Relaxed structures: ScZnGaO4

In ScZnGaO4, one Ga atom in 4 was replaced by Mg or Cd. All runs used one cell of 28 atoms, in which the atoms and the lattice relaxed.

ScZnGaO4 (Imma), relaxed in r2SCAN+rVV10:
{"group": "Imma", "cell": {"a": 5.951, "b": 6.104, "c": 8.485}, "sites": [["Ga", "4c", 0.25, 0.25, 0.25], ["O", "8h", 0, 0.0275, 0.2474], ["O", "8i", 0.2355, 0.25, 0.0146], ["Sc", "4a", 0, 0, 0], ["Zn", "4e", 0, 0.25, 0.6229]]}

Mg substituting for Ga in ScZnGaO4 (Imma), 1 in 4, relaxed in r2SCAN:
{"group": "P2/m", "cell": {"a": 5.96, "b": 6.134, "c": 8.525, "beta": 90.06}, "sites": [["Ga", "1c", 0, 0, 0.5], ["Ga", "1e", 0.5, 0.5, 0], ["Ga", "1g", 0.5, 0, 0.5], ["Mg", "1b", 0, 0.5, 0], ["O", "2m", 0.0117, 0, 0.2639], ["O", "2m", 0.4851, 0, 0.2677], ["O", "2n", 0.0184, 0.5, 0.2439], ["O", "2n", 0.4871, 0.5, 0.2378], ["O", "4o", 0.2498, 0.2216, 0.4972], ["O", "4o", 0.2594, 0.2708, 0.0049], ["Sc", "4o", 0.2483, 0.2509, 0.2479], ["Zn", "2m", 0.256, 0, 0.8756], ["Zn", "2n", 0.2476, 0.5, 0.6249]]}

Mg substituting for Ga in ScZnGaO4 (Imma), 1 in 4, relaxed in PBEsol:
{"group": "P2/m", "cell": {"a": 5.957, "b": 6.12, "c": 8.516, "beta": 90.04}, "sites": [["Ga", "1c", 0, 0, 0.5], ["Ga", "1e", 0.5, 0.5, 0], ["Ga", "1g", 0.5, 0, 0.5], ["Mg", "1b", 0, 0.5, 0], ["O", "2m", 0.0122, 0, 0.2627], ["O", "2m", 0.4845, 0, 0.2667], ["O", "2n", 0.019, 0.5, 0.2446], ["O", "2n", 0.4864, 0.5, 0.2389], ["O", "4o", 0.2498, 0.2225, 0.497], ["O", "4o", 0.2591, 0.2702, 0.0053], ["Sc", "4o", 0.2483, 0.2509, 0.2478], ["Zn", "2m", 0.2562, 0, 0.8759], ["Zn", "2n", 0.2476, 0.5, 0.6248]]}

Mg substituting for Ga in ScZnGaO4 (Imma), 1 in 4, relaxed in r2SCAN+rVV10:
{"group": "P2/m", "cell": {"a": 5.944, "b": 6.119, "c": 8.5, "beta": 90.09}, "sites": [["Ga", "1c", 0, 0, 0.5], ["Ga", "1e", 0.5, 0.5, 0], ["Ga", "1g", 0.5, 0, 0.5], ["Mg", "1b", 0, 0.5, 0], ["O", "2m", 0.0114, 0, 0.2638], ["O", "2m", 0.4853, 0, 0.2675], ["O", "2n", 0.0179, 0.5, 0.244], ["O", "2n", 0.4872, 0.5, 0.2379], ["O", "4o", 0.2499, 0.2219, 0.4973], ["O", "4o", 0.2592, 0.2709, 0.0046], ["Sc", "4o", 0.2482, 0.2509, 0.2479], ["Zn", "2m", 0.2561, 0, 0.8759], ["Zn", "2n", 0.2478, 0.5, 0.6245]]}

Cd substituting for Ga in ScZnGaO4 (Imma), 1 in 4, spin-polarized, relaxed in r2SCAN:
{"group": "P2/m", "cell": {"a": 6.047, "b": 6.151, "c": 8.592, "beta": 90.07}, "sites": [["Cd", "1d", 0.5, 0, 0], ["Ga", "1a", 0, 0, 0], ["Ga", "1f", 0, 0.5, 0.5], ["Ga", "1h", 0.5, 0.5, 0.5], ["O", "2m", 0.0127, 0, 0.2363], ["O", "2m", 0.4755, 0, 0.2617], ["O", "2n", 0.0152, 0.5, 0.2707], ["O", "2n", 0.4839, 0.5, 0.2638], ["O", "4o", 0.2261, 0.2376, 0.006], ["O", "4o", 0.2489, 0.2808, 0.4977], ["Sc", "4o", 0.2469, 0.2499, 0.2537], ["Zn", "2m", 0.248, 0, 0.6219], ["Zn", "2n", 0.2448, 0.5, 0.8659]]}

Cd substituting for Ga in ScZnGaO4 (Imma), 1 in 4, spin-polarized, relaxed in PBEsol:
{"group": "P2/m", "cell": {"a": 6.034, "b": 6.135, "c": 8.585, "beta": 90.02}, "sites": [["Cd", "1b", 0, 0.5, 0], ["Ga", "1c", 0, 0, 0.5], ["Ga", "1e", 0.5, 0.5, 0], ["Ga", "1g", 0.5, 0, 0.5], ["O", "2m", 0.016, 0, 0.2626], ["O", "2m", 0.4839, 0, 0.2698], ["O", "2n", 0.0245, 0.5, 0.2626], ["O", "2n", 0.4863, 0.5, 0.2374], ["O", "4o", 0.2509, 0.22, 0.4973], ["O", "4o", 0.2733, 0.262, 0.0061], ["Sc", "4o", 0.2524, 0.2503, 0.2533], ["Zn", "2m", 0.256, 0, 0.8662], ["Zn", "2n", 0.2523, 0.5, 0.6218]]}

Cd substituting for Ga in ScZnGaO4 (Imma), 1 in 4, spin-polarized, relaxed in r2SCAN+rVV10:
{"group": "P2/m", "cell": {"a": 6.032, "b": 6.136, "c": 8.561, "beta": 90.06}, "sites": [["Cd", "1d", 0.5, 0, 0], ["Ga", "1a", 0, 0, 0], ["Ga", "1f", 0, 0.5, 0.5], ["Ga", "1h", 0.5, 0.5, 0.5], ["O", "2m", 0.0126, 0, 0.2365], ["O", "2m", 0.4761, 0, 0.2617], ["O", "2n", 0.0151, 0.5, 0.2705], ["O", "2n", 0.4841, 0.5, 0.2636], ["O", "4o", 0.2261, 0.2379, 0.0058], ["O", "4o", 0.249, 0.2807, 0.498], ["Sc", "4o", 0.2469, 0.25, 0.2534], ["Zn", "2m", 0.2475, 0, 0.6215], ["Zn", "2n", 0.245, 0.5, 0.8661]]}
